Computed properties of MgZnSi2SbP3 (P1)

MgZnSi2SbP3 was modelled from MgZnSi2P4 (I-4) by replacing 25% of the P by Sb in an ordered pattern.

The geometry is from HSE06 (our DFT code, 420 eV cutoff). Single-point runs followed with GLLB-SC (GPAW). Values from r2SCAN (our DFT code) follow a separate relaxation.

Computing times, on virtual CPUs of a shared AMD EPYC server
Method | k-points | One run
HSE06 (our DFT code) | 7×7×7 | 2.3 min on 6 CPUs
HSE06 (VASP) | 3×3×3 | not given
r2SCAN (our DFT code) | 7×7×7 | 3.4 min on 1 CPU
GLLB-SC (GPAW) | 7×7×7 | not given
HISS (our DFT code) | 4×4×4 | 90 s on 1 CPU
One run is the wall time to compute the 8-atom cell from scratch, at fixed geometry with those k-points, plus any analysis of its bands, orbitals and charges, which differs between methods. Semilocal runs correct the energies, forces and stresses of HSE06 (VASP) for a coarse k-mesh, and a single run's time leaves them out.

Spin-orbit coupling is left out of the properties listed below, though the crystal holds Sb. The formation energy's elemental references include orthorhombic P.

The crystal is triclinic (P1). Its primitive cell in POSCAR format:
MgZnSi2SbP3
1.0
-2.7933 2.795 5.3216
2.937 -2.8315 5.4166
2.8238 2.8621 -5.3409
Mg Si Sb P Zn
1 2 1 3 1
Direct
0.958 0.0101 0.9979
0.5115 0.479 0.0002
0.7745 0.2709 0.5324
0.3947 0.874 0.0144
0.1388 0.1552 0.5486
0.8583 0.3875 0.9839
0.6222 0.5848 0.4601
0.2419 0.7385 0.4625

Property | HSE06 | r2SCAN | GLLB-SC
Band gap (eV) | 1.60 | 1.24 | 1.82
Formation energy (eV/atom) | −0.304 | −0.312 | n/a
Volume per atom (Å³) | 21.87 | 21.82 | n/a
Harmonic-mean electron mass (m_e) | n/a | 0.295 | n/a
Harmonic-mean hole mass (m_e) | n/a | 0.28 | n/a

In HSE06 the gap is direct; the valence edge is mainly P p and Sb p. Local-orbital rev-vdW-DF2 in the program CP2K has no result, as it failed a test of convergence.

At 0 K, PBEsol in our DFT code finds no imaginary vibration at the zone centre. Its HSE06 energy of mixing from MgZnSi2P4 and MgZnSi2Sb4 in the I-4 structure is +38 meV/atom.